Monoclinic La2Cu2AsP from first principles

La2Cu2AsP was built from LaPdP (P63/mmc) by replacing Pd by Cu, then replacing 50% of the P by As in an ordered pattern.

The geometry is from r2SCAN (VASP, 500 eV cutoff) under symmetry constraints. Single-point runs followed with BEEF-vdW (VASP). Values from PBEsol (Quantum ESPRESSO) and the machine-learned potential PET-OMat-S follow a separate relaxation.

Computing times, on virtual CPUs of a shared AMD EPYC server
Method | k-points | One run
r2SCAN (VASP) | 7×7×7 | not given
PBEsol (Quantum ESPRESSO) | 7×7×7 | 8.9 min on 16 CPUs
BEEF-vdW (VASP) | 7×7×7 | not given
PET-OMat-S | n/a | under 1 s on 1 CPU
One run is the wall time to compute the 12-atom cell from scratch, at fixed geometry with those k-points, plus any analysis of its bands, orbitals and charges, which differs between methods.

The formation energy's elemental references include orthorhombic P. BEEF-vdW is a GGA with nonlocal correlation for dispersion forces, fitted with surface chemistry in mind. The density of states is a broadened average over interpolated bands, and can be 20% or more from the value at the Fermi level itself.

{"space_group": "C2/m (No. 12)", "abc_angstrom": [18.597, 4.082, 7.085], "angles": [90, 112.37, 90], "sites": [["As", "4i", 0.3747, 0, 0.0405], ["P", "4i", 0.1249, 0, 0.4566], ["Cu", "4i", 0.1255, 0, 0.7804], ["Cu", "4i", 0.6243, 0, 0.3013], ["La", "2a", 0, 0, 0], ["La", "2d", 0, 0.5, 0.5], ["La", "4i", 0.2497, 0, 0.2539]]}

Property | Method and value
Formation energy (eV/atom) | r2SCAN gives −1.105, PBEsol gives −0.998, PET-OMat-S gives −0.984
Volume per atom (Å³) | r2SCAN gives 20.72, PBEsol gives 20.04, PET-OMat-S gives 20.84
Bulk modulus (GPa) | PET-OMat-S gives 90
Density of states within 0.4 eV of E_F (states/eV per atom) | r2SCAN gives 0.58, PBEsol gives 0.61, BEEF-vdW gives 0.64

It has no band gap in r2SCAN. r2SCAN in the program GPAW has no result, as it didn't converge within the allowed steps.

At 0 K, PET-OMat-S finds no imaginary vibration in a supercell of 24 atoms.